Relaxed structures: WMoN

In WMoN, every W atom was replaced by Ti or V. Each began in the structure of WMoN, and the atoms and the lattice relaxed within its symmetry.

WMoN (I41md), relaxed in optB88-vdW (VASP):
{"group": "I4_1md", "cell": {"a": 4.288, "c": 7.971}, "sites": [["Mo", "4a", 0, 0, 0.7343], ["N", "4a", 0, 0, 0.0003], ["W", "4a", 0, 0, 0.2654]]}

WMoN (I41md), relaxed in r2SCAN (our DFT code):
{"group": "I4_1md", "cell": {"a": 4.273, "c": 7.877}, "sites": [["Mo", "4a", 0, 0, 0.7332], ["N", "4a", 0, 0, 0.0006], ["W", "4a", 0, 0, 0.2662]]}

TiMoN (I41md), relaxed in optB88-vdW (VASP):
{"group": "I4_1md", "cell": {"a": 4.241, "c": 8.057}, "sites": [["Mo", "4a", 0, 0, 0.7411], ["N", "4a", 0, 0, 0.0012], ["Ti", "4a", 0, 0, 0.2577]]}

VMoN (I41md), relaxed in PBEsol (our DFT code):
{"group": "I4_1md", "cell": {"a": 4.123, "c": 7.727}, "sites": [["Mo", "4a", 0, 0, 0.7368], ["N", "4a", 0, 0, 0.0036], ["V", "4a", 0, 0, 0.2596]]}

VMoN (I41md), relaxed in optB88-vdW (VASP):
{"group": "I4_1md", "cell": {"a": 4.168, "c": 7.785}, "sites": [["Mo", "4a", 0, 0, 0.7343], ["N", "4a", 0, 0, 0.0035], ["V", "4a", 0, 0, 0.2622]]}

VMoN (I41md), relaxed in r2SCAN (our DFT code):
{"group": "I4_1md", "cell": {"a": 4.153, "c": 7.727}, "sites": [["Mo", "4a", 0, 0, 0.7337], ["N", "4a", 0, 0, 0.0034], ["V", "4a", 0, 0, 0.2628]]}

TiMoN (I41md), held on the lattice of WMoN, relaxed in PBEsol (our DFT code):
{"group": "I4_1md", "cell": {"a": 4.233, "c": 7.917}, "sites": [["Mo", "4a", 0, 0, 0.7422], ["N", "4a", 0, 0, 0.0011], ["Ti", "4a", 0, 0, 0.2567]]}

TiMoN (I41md), held on the lattice of WMoN, relaxed in optB88-vdW (VASP):
{"group": "I4_1md", "cell": {"a": 4.288, "c": 7.971}, "sites": [["Mo", "4a", 0, 0, 0.7392], ["N", "4a", 0, 0, 0.0012], ["Ti", "4a", 0, 0, 0.2596]]}

TiMoN (I41md), held on the lattice of WMoN, relaxed in r2SCAN (our DFT code):
{"group": "I4_1md", "cell": {"a": 4.274, "c": 7.876}, "sites": [["Mo", "4a", 0, 0, 0.7384], ["N", "4a", 0, 0, 0.0013], ["Ti", "4a", 0, 0, 0.2603]]}
